Relaxed structures: Mg2ZnO3

In Mg2ZnO3, every Mg atom was replaced by Ca or Sn. Each began in the structure of Mg2ZnO3, and the atoms and the lattice relaxed within its symmetry.

Mg2ZnO3 (C2/m), relaxed in r2SCAN (our DFT code):
{"group": "C2/m", "cell": {"a": 5.18, "b": 8.968, "c": 5.172, "beta": 109.55}, "sites": [["Mg", "2a", 0, 0, 0], ["Mg", "2d", 0, 0.5, 0.5], ["Mg", "4h", 0, 0.168, 0.5], ["O", "4i", 0.2448, 0, 0.7461], ["O", "8j", 0.2496, 0.1648, 0.2553], ["Zn", "4g", 0, 0.3337, 0]]}

Mg2ZnO3 (C2/m), relaxed in BEEF-vdW (VASP):
{"group": "C2/m", "cell": {"a": 5.266, "b": 9.112, "c": 5.257, "beta": 109.58}, "sites": [["Mg", "2a", 0, 0, 0], ["Mg", "2d", 0, 0.5, 0.5], ["Mg", "4h", 0, 0.1682, 0.5], ["O", "4i", 0.2431, 0, 0.7451], ["O", "8j", 0.2494, 0.1641, 0.2572], ["Zn", "4g", 0, 0.3338, 0]]}

Mg2ZnO3 (C2/m), relaxed in HSE06 (our DFT code):
{"group": "C2/m", "cell": {"a": 5.18, "b": 8.968, "c": 5.173, "beta": 109.54}, "sites": [["Mg", "2a", 0, 0, 0], ["Mg", "2d", 0, 0.5, 0.5], ["Mg", "4h", 0, 0.1678, 0.5], ["O", "4i", 0.2448, 0, 0.7462], ["O", "8j", 0.2496, 0.1648, 0.2553], ["Zn", "4g", 0, 0.3337, 0]]}

Ca2ZnO3 (C2/m), relaxed in PBEsol (our DFT code):
{"group": "C2/m", "cell": {"a": 5.655, "b": 9.81, "c": 5.584, "beta": 109.63}, "sites": [["Ca", "2a", 0, 0, 0], ["Ca", "2d", 0, 0.5, 0.5], ["Ca", "4h", 0, 0.1686, 0.5], ["O", "4i", 0.2361, 0.5, 0.2401], ["O", "8j", 0.2478, 0.328, 0.7626], ["Zn", "4g", 0, 0.3336, 0]]}

Ca2ZnO3 (C2/m), relaxed in BEEF-vdW (VASP):
{"group": "C2/m", "cell": {"a": 5.762, "b": 10.038, "c": 5.697, "beta": 109.32}, "sites": [["Ca", "2a", 0, 0, 0], ["Ca", "2d", 0, 0.5, 0.5], ["Ca", "4h", 0, 0.1691, 0.5], ["O", "4i", 0.24, 0.5, 0.2438], ["O", "8j", 0.2465, 0.3288, 0.7615], ["Zn", "4g", 0, 0.333, 0]]}

Ca2ZnO3 (C2/m), relaxed in HSE06 (our DFT code):
{"group": "C2/m", "cell": {"a": 5.674, "b": 9.857, "c": 5.621, "beta": 109.47}, "sites": [["Ca", "2a", 0, 0, 0], ["Ca", "2d", 0, 0.5, 0.5], ["Ca", "4h", 0, 0.1688, 0.5], ["O", "4i", 0.2359, 0.5, 0.2402], ["O", "8j", 0.2472, 0.3277, 0.7636], ["Zn", "4g", 0, 0.3334, 0]]}

Sn2ZnO3 (C2/m), unstable to distortion according to a learned potential, relaxed in r2SCAN (our DFT code):
{"group": "C2/m", "cell": {"a": 6.406, "b": 11.344, "c": 5.568, "beta": 98.74}, "sites": [["O", "4i", 0.1694, 0.5, 0.8873], ["O", "8j", 0.1373, 0.303, 0.3036], ["Sn", "2a", 0, 0, 0], ["Sn", "2d", 0, 0.5, 0.5], ["Sn", "4h", 0, 0.1785, 0.5], ["Zn", "4g", 0, 0.3655, 0]]}

Sn2ZnO3 (C2/m), unstable to distortion according to a learned potential, relaxed in PBEsol (our DFT code):
{"group": "C2/m", "cell": {"a": 6.418, "b": 11.117, "c": 5.551, "beta": 98.24}, "sites": [["O", "4i", 0.1701, 0.5, 0.8829], ["O", "8j", 0.1393, 0.3054, 0.3055], ["Sn", "2a", 0, 0, 0], ["Sn", "2d", 0, 0.5, 0.5], ["Sn", "4h", 0, 0.1755, 0.5], ["Zn", "4g", 0, 0.3638, 0]]}

Sn2ZnO3 (C2/m), unstable to distortion according to a learned potential, relaxed in BEEF-vdW (VASP):
{"group": "C2/m", "cell": {"a": 6.611, "b": 11.606, "c": 5.75, "beta": 99.73}, "sites": [["O", "4i", 0.1714, 0.5, 0.8902], ["O", "8j", 0.1332, 0.3058, 0.3048], ["Sn", "2a", 0, 0, 0], ["Sn", "2d", 0, 0.5, 0.5], ["Sn", "4h", 0, 0.1823, 0.5], ["Zn", "4g", 0, 0.3672, 0]]}

Sn2ZnO3 (C2/m), unstable to distortion according to a learned potential, relaxed in HSE06 (our DFT code):
{"group": "C2/m", "cell": {"a": 6.421, "b": 11.502, "c": 5.615, "beta": 99.44}, "sites": [["O", "4i", 0.1693, 0.5, 0.8892], ["O", "8j", 0.1344, 0.3025, 0.3031], ["Sn", "2a", 0, 0, 0], ["Sn", "2d", 0, 0.5, 0.5], ["Sn", "4h", 0, 0.1821, 0.5], ["Zn", "4g", 0, 0.3675, 0]]}
